Relaxed structures: In2Ga2NSb3

Shear strain was applied to In2Ga2NSb3 between [11-20] and [0001]. The strain is the decrease of the right angle between them, in hundredths of a radian. Indices refer to the conventional cell of the ordered crystal (P3m1). Only the atoms relaxed in the strained cells.

In2Ga2NSb3 (P3m1), relaxed in LDA (CP2K):
{"group": "P3m1", "cell": {"a": 4.145, "c": 13.858}, "sites": [["Ga", "1b", "1/3", "2/3", 0.4946], ["Ga", "1c", "2/3", "1/3", 0.7534], ["In", "1b", "1/3", "2/3", 0.0361], ["In", "1c", "2/3", "1/3", 0.2224], ["N", "1b", "1/3", "2/3", 0.1898], ["Sb", "1b", "1/3", "2/3", 0.685], ["Sb", "1c", "2/3", "1/3", 0.4272], ["Sb", "1c", "2/3", "1/3", 0.9415]]}

In2Ga2NSb3 (P3m1), +1.2% shear strain between [11-20] and [0001], relaxed in r2SCAN (our DFT code):
8
Lattice="2.1014 0.0125 3.6398 2.1014 0.0125 -3.6398 0.0844 13.9902 0" pbc="T T T"
In 2.109 0.509 -1.213
N 2.108 2.654 -1.213
Ga 2.144 6.935 -1.214
Sb 2.158 9.605 -1.213
In 2.11 3.121 1.213
Sb 2.147 5.995 1.212
Ga 2.155 10.555 1.214
Sb 2.196 13.19 1.213

In2Ga2NSb3 (P3m1), +1.2% shear strain between [11-20] and [0001], relaxed in PBEsol (our DFT code):
8
Lattice="2.088 0.0125 3.6166 2.088 0.0125 -3.6166 0.0838 13.9726 0" pbc="T T T"
In 2.096 0.527 -1.206
N 2.094 2.662 -1.205
Ga 2.131 6.925 -1.206
Sb 2.144 9.584 -1.205
In 2.095 3.111 1.206
Sb 2.134 5.977 1.205
Ga 2.14 10.544 1.206
Sb 2.184 13.168 1.205

In2Ga2NSb3 (P3m1), +1.2% shear strain between [11-20] and [0001], relaxed in HSE06 (our DFT code):
8
Lattice="2.0988 0.0126 3.6352 2.0988 0.0126 -3.6352 0.0843 14.0013 0" pbc="T T T"
In 2.106 0.514 -1.212
N 2.105 2.649 -1.211
Ga 2.141 6.941 -1.212
Sb 2.156 9.611 -1.211
In 2.109 3.126 1.212
Sb 2.144 5.993 1.211
Ga 2.153 10.567 1.212
Sb 2.192 13.205 1.211

In2Ga2NSb3 (P3m1), +1.2% shear strain between [11-20] and [0001], relaxed in LDA (CP2K):
8
Lattice="2.0724 0.0124 3.5895 2.0724 0.0124 -3.5895 0.0832 13.8569 0" pbc="T T T"
In 2.08 0.512 -1.197
N 2.078 2.642 -1.196
Ga 2.114 6.867 -1.197
Sb 2.129 9.505 -1.196
In 2.08 3.094 1.197
Sb 2.118 5.932 1.196
Ga 2.126 10.452 1.197
Sb 2.166 13.059 1.196

In2Ga2NSb3 (P3m1), +2.4% shear strain between [11-20] and [0001], relaxed in r2SCAN (our DFT code):
8
Lattice="2.1014 0.0251 3.6398 2.1014 0.0251 -3.6398 0.1687 13.9902 0" pbc="T T T"
In 2.115 0.522 -1.214
N 2.114 2.666 -1.212
Ga 2.187 6.948 -1.214
Sb 2.216 9.618 -1.212
In 2.12 3.133 1.213
Sb 2.193 6.008 1.212
Ga 2.21 10.568 1.214
Sb 2.289 13.202 1.212

In2Ga2NSb3 (P3m1), +2.4% shear strain between [11-20] and [0001], relaxed in PBEsol (our DFT code):
8
Lattice="2.088 0.0251 3.6166 2.088 0.0251 -3.6166 0.1677 13.9726 0" pbc="T T T"
In 2.115 0.539 -1.207
N 2.097 2.674 -1.204
Ga 2.171 6.938 -1.206
Sb 2.196 9.597 -1.204
In 2.1 3.123 1.205
Sb 2.178 5.989 1.205
Ga 2.188 10.556 1.207
Sb 2.29 13.18 1.203

In2Ga2NSb3 (P3m1), +2.4% shear strain between [11-20] and [0001], relaxed in HSE06 (our DFT code):
8
Lattice="2.0988 0.0251 3.6352 2.0988 0.0251 -3.6352 0.1685 14.0013 0" pbc="T T T"
In 2.112 0.527 -1.212
N 2.111 2.661 -1.21
Ga 2.183 6.953 -1.212
Sb 2.214 9.624 -1.211
In 2.119 3.139 1.211
Sb 2.189 6.005 1.211
Ga 2.207 10.58 1.213
Sb 2.286 13.217 1.211

In2Ga2NSb3 (P3m1), +2.4% shear strain between [11-20] and [0001], relaxed in LDA (CP2K):
8
Lattice="2.0724 0.0248 3.5895 2.0724 0.0248 -3.5895 0.1664 13.8569 0" pbc="T T T"
In 2.086 0.525 -1.199
N 2.086 2.655 -1.194
Ga 2.157 6.879 -1.197
Sb 2.185 9.518 -1.194
In 2.088 3.107 1.197
Sb 2.164 5.944 1.196
Ga 2.178 10.465 1.199
Sb 2.259 13.071 1.193

In2Ga2NSb3 (P3m1), +3.6% shear strain between [11-20] and [0001], relaxed in r2SCAN (our DFT code):
8
Lattice="2.1014 0.0376 3.6398 2.1014 0.0376 -3.6398 0.2531 13.9902 0" pbc="T T T"
In 2.124 0.534 -1.216
N 2.119 2.679 -1.21
Ga 2.23 6.96 -1.214
Sb 2.272 9.63 -1.21
In 2.128 3.146 1.212
Sb 2.239 6.02 1.212
Ga 2.262 10.581 1.216
Sb 2.386 13.214 1.21

In2Ga2NSb3 (P3m1), +3.6% shear strain between [11-20] and [0001], relaxed in PBEsol (our DFT code):
8
Lattice="2.088 0.0376 3.6166 2.088 0.0376 -3.6166 0.2515 13.9726 0" pbc="T T T"
In 2.132 0.552 -1.206
N 2.102 2.687 -1.204
Ga 2.211 6.95 -1.207
Sb 2.246 9.61 -1.203
In 2.107 3.136 1.204
Sb 2.221 6.002 1.204
Ga 2.235 10.57 1.207
Sb 2.394 13.192 1.204

In2Ga2NSb3 (P3m1), +3.6% shear strain between [11-20] and [0001], relaxed in HSE06 (our DFT code):
8
Lattice="2.0988 0.0377 3.6352 2.0988 0.0377 -3.6352 0.2528 14.0013 0" pbc="T T T"
In 2.119 0.539 -1.213
N 2.118 2.674 -1.208
Ga 2.225 6.966 -1.213
Sb 2.271 9.636 -1.209
In 2.13 3.151 1.21
Sb 2.234 6.018 1.21
Ga 2.262 10.593 1.214
Sb 2.38 13.23 1.209

In2Ga2NSb3 (P3m1), +3.6% shear strain between [11-20] and [0001], relaxed in LDA (CP2K):
8
Lattice="2.0724 0.0373 3.5895 2.0724 0.0373 -3.5895 0.2496 13.8569 0" pbc="T T T"
In 2.096 0.537 -1.202
N 2.093 2.667 -1.191
Ga 2.199 6.891 -1.198
Sb 2.239 9.53 -1.192
In 2.096 3.119 1.198
Sb 2.209 5.956 1.194
Ga 2.229 10.477 1.201
Sb 2.355 13.083 1.19
